Relaxed structures: HgZn4SeTe4

In HgZn4SeTe4, one Hg atom in 4 was replaced by Al or Sb. All runs used one cell of 40 atoms, in which the atoms and the lattice relaxed.

HgZn4SeTe4 (R3m), relaxed in r2SCAN+D3(BJ)-ATM:
{"group": "R3m", "cell": {"a": 4.301, "c": 52.934}, "sites": [["Hg", "3a", 0, 0, 0.3002], ["Se", "3a", 0, 0, 0.5482], ["Te", "3a", 0, 0, 0.1519], ["Te", "3a", 0, 0, 0.3527], ["Te", "3a", 0, 0, 0.7522], ["Te", "3a", 0, 0, 0.9437], ["Zn", "3a", 0, 0, 0.1023], ["Zn", "3a", 0, 0, 0.502], ["Zn", "3a", 0, 0, 0.7025], ["Zn", "3a", 0, 0, 0.8941]]}

Al substituting for Hg in HgZn4SeTe4 (R3m), 1 in 4, relaxed in r2SCAN:
{"group": "R3m", "cell": {"a": 8.625, "c": 53.206}, "sites": [["Al", "3a", 0, 0, 0.7033], ["Hg", "9b", 0.0084, 0.5042, 0.6988], ["Se", "3a", 0, 0, 0.4499], ["Se", "9b", 0.0015, 0.5007, 0.452], ["Te", "3a", 0, 0, 0.0576], ["Te", "3a", 0, 0, 0.2466], ["Te", "3a", 0, 0, 0.6518], ["Te", "3a", 0, 0, 0.8492], ["Te", "9b", 0.0036, 0.5018, 0.2483], ["Te", "9b", 0.1674, 0.3349, 0.9797], ["Te", "9b", 0.1677, 0.3355, 0.1809], ["Te", "9b", 0.1724, 0.3449, 0.3886], ["Zn", "3a", 0, 0, 0.1074], ["Zn", "3a", 0, 0, 0.296], ["Zn", "3a", 0, 0, 0.4963], ["Zn", "3a", 0, 0, 0.899], ["Zn", "9b", 0.0019, 0.501, 0.4982], ["Zn", "9b", 0.003, 0.5015, 0.2978], ["Zn", "9b", 0.1675, 0.335, 0.2304], ["Zn", "9b", 0.1691, 0.3381, 0.4396]]}

Al substituting for Hg in HgZn4SeTe4 (R3m), 1 in 4, relaxed in PBEsol:
{"group": "R3m", "cell": {"a": 8.56, "c": 52.774}, "sites": [["Al", "3a", 0, 0, 0.2972], ["Hg", "9b", 0.1703, 0.3406, 0.6344], ["Se", "3a", 0, 0, 0.5502], ["Se", "9b", 0.1672, 0.3345, 0.8815], ["Te", "3a", 0, 0, 0.1509], ["Te", "3a", 0, 0, 0.3487], ["Te", "3a", 0, 0, 0.7533], ["Te", "3a", 0, 0, 0.9425], ["Te", "9b", 0.0015, 0.5007, 0.3534], ["Te", "9b", 0.0021, 0.501, 0.1525], ["Te", "9b", 0.0101, 0.505, 0.9447], ["Te", "9b", 0.1684, 0.3367, 0.0851], ["Zn", "3a", 0, 0, 0.1011], ["Zn", "3a", 0, 0, 0.5036], ["Zn", "3a", 0, 0, 0.7038], ["Zn", "3a", 0, 0, 0.8927], ["Zn", "9b", 0.0015, 0.5007, 0.1029], ["Zn", "9b", 0.0044, 0.5022, 0.8937], ["Zn", "9b", 0.1676, 0.3351, 0.8352], ["Zn", "9b", 0.168, 0.3359, 0.0355]]}

Al substituting for Hg in HgZn4SeTe4 (R3m), 1 in 4, relaxed in HSE06:
{"group": "R3m", "cell": {"a": 8.685, "c": 53.267}, "sites": [["Al", "3a", 0, 0, 0.7023], ["Hg", "9b", 0.0072, 0.5036, 0.6995], ["Se", "3a", 0, 0, 0.4496], ["Se", "9b", 0.0011, 0.5006, 0.4516], ["Te", "3a", 0, 0, 0.0569], ["Te", "3a", 0, 0, 0.2469], ["Te", "3a", 0, 0, 0.6514], ["Te", "3a", 0, 0, 0.8488], ["Te", "9b", 0.003, 0.5015, 0.2483], ["Te", "9b", 0.1675, 0.3349, 0.9804], ["Te", "9b", 0.1676, 0.3352, 0.1809], ["Te", "9b", 0.1731, 0.3461, 0.3879], ["Zn", "3a", 0, 0, 0.1075], ["Zn", "3a", 0, 0, 0.2965], ["Zn", "3a", 0, 0, 0.4963], ["Zn", "3a", 0, 0, 0.8987], ["Zn", "9b", 0.0008, 0.5004, 0.2981], ["Zn", "9b", 0.0014, 0.5007, 0.4979], ["Zn", "9b", 0.1673, 0.3347, 0.2305], ["Zn", "9b", 0.1688, 0.3376, 0.44]]}

Sb substituting for Hg in HgZn4SeTe4 (R3m), 1 in 4, relaxed in r2SCAN:
{"group": "R3m", "cell": {"a": 8.595, "c": 54.523}, "sites": [["Hg", "9b", 0.0117, 0.5059, 0.6969], ["Sb", "3a", 0, 0, 0.7069], ["Se", "3a", 0, 0, 0.4543], ["Se", "9b", 0.1674, 0.3349, 0.7861], ["Te", "3a", 0, 0, 0.0571], ["Te", "3a", 0, 0, 0.2478], ["Te", "3a", 0, 0, 0.6436], ["Te", "3a", 0, 0, 0.8472], ["Te", "9b", 0.0017, 0.5009, 0.8486], ["Te", "9b", 0.0025, 0.5012, 0.6456], ["Te", "9b", 0.0194, 0.5097, 0.0595], ["Te", "9b", 0.1684, 0.3367, 0.5795], ["Zn", "3a", 0, 0, 0.1067], ["Zn", "3a", 0, 0, 0.2965], ["Zn", "3a", 0, 0, 0.4995], ["Zn", "3a", 0, 0, 0.8955], ["Zn", "9b", 0.001, 0.5005, 0.8972], ["Zn", "9b", 0.0012, 0.5006, 0.1089], ["Zn", "9b", 0.0052, 0.5026, 0.2946], ["Zn", "9b", 0.1676, 0.3351, 0.8314]]}

Sb substituting for Hg in HgZn4SeTe4 (R3m), 1 in 4, relaxed in PBEsol:
{"group": "R3m", "cell": {"a": 8.537, "c": 53.92}, "sites": [["Hg", "9b", 0.1722, 0.3444, 0.6362], ["Sb", "3a", 0, 0, 0.2938], ["Se", "3a", 0, 0, 0.5459], ["Se", "9b", 0.0015, 0.5008, 0.5476], ["Te", "3a", 0, 0, 0.1528], ["Te", "3a", 0, 0, 0.3558], ["Te", "3a", 0, 0, 0.7521], ["Te", "3a", 0, 0, 0.943], ["Te", "9b", 0.003, 0.5015, 0.7536], ["Te", "9b", 0.1676, 0.3353, 0.4848], ["Te", "9b", 0.1679, 0.3359, 0.6875], ["Te", "9b", 0.1779, 0.3557, 0.2742], ["Zn", "3a", 0, 0, 0.1043], ["Zn", "3a", 0, 0, 0.5005], ["Zn", "3a", 0, 0, 0.7032], ["Zn", "3a", 0, 0, 0.8933], ["Zn", "9b", 0.0016, 0.5008, 0.5021], ["Zn", "9b", 0.1673, 0.3345, 0.436], ["Zn", "9b", 0.1674, 0.3348, 0.2246], ["Zn", "9b", 0.1688, 0.3376, 0.0384]]}

Sb substituting for Hg in HgZn4SeTe4 (R3m), 1 in 4, relaxed in r2SCAN+D3(BJ)-ATM:
{"group": "R3m", "cell": {"a": 8.552, "c": 54.27}, "sites": [["Hg", "9b", 0.0115, 0.5057, 0.6968], ["Sb", "3a", 0, 0, 0.707], ["Se", "3a", 0, 0, 0.4544], ["Se", "9b", 0.1675, 0.3349, 0.786], ["Te", "3a", 0, 0, 0.0572], ["Te", "3a", 0, 0, 0.2478], ["Te", "3a", 0, 0, 0.6438], ["Te", "3a", 0, 0, 0.8472], ["Te", "9b", 0.0019, 0.501, 0.8486], ["Te", "9b", 0.0026, 0.5013, 0.6456], ["Te", "9b", 0.0206, 0.5103, 0.0596], ["Te", "9b", 0.1684, 0.3367, 0.5795], ["Zn", "3a", 0, 0, 0.1067], ["Zn", "3a", 0, 0, 0.2965], ["Zn", "3a", 0, 0, 0.4996], ["Zn", "3a", 0, 0, 0.8955], ["Zn", "9b", 0.0011, 0.5005, 0.8972], ["Zn", "9b", 0.0015, 0.5008, 0.1089], ["Zn", "9b", 0.0052, 0.5026, 0.2946], ["Zn", "9b", 0.1676, 0.3352, 0.8313]]}

Sb substituting for Hg in HgZn4SeTe4 (R3m), 1 in 4, relaxed in HSE06:
{"group": "R3m", "cell": {"a": 8.642, "c": 54.638}, "sites": [["Hg", "9b", 0.1724, 0.3447, 0.6359], ["Sb", "3a", 0, 0, 0.2941], ["Se", "3a", 0, 0, 0.5463], ["Se", "9b", 0.0012, 0.5006, 0.5475], ["Te", "3a", 0, 0, 0.1527], ["Te", "3a", 0, 0, 0.3566], ["Te", "3a", 0, 0, 0.7522], ["Te", "3a", 0, 0, 0.9434], ["Te", "9b", 0.0034, 0.5017, 0.7536], ["Te", "9b", 0.1673, 0.3347, 0.4849], ["Te", "9b", 0.1677, 0.3355, 0.6871], ["Te", "9b", 0.1752, 0.3504, 0.2744], ["Zn", "3a", 0, 0, 0.1043], ["Zn", "3a", 0, 0, 0.5009], ["Zn", "3a", 0, 0, 0.7032], ["Zn", "3a", 0, 0, 0.8932], ["Zn", "9b", 0.0017, 0.5008, 0.502], ["Zn", "9b", 0.1667, 0.3334, 0.2245], ["Zn", "9b", 0.1671, 0.3341, 0.4361], ["Zn", "9b", 0.1686, 0.3371, 0.0384]]}
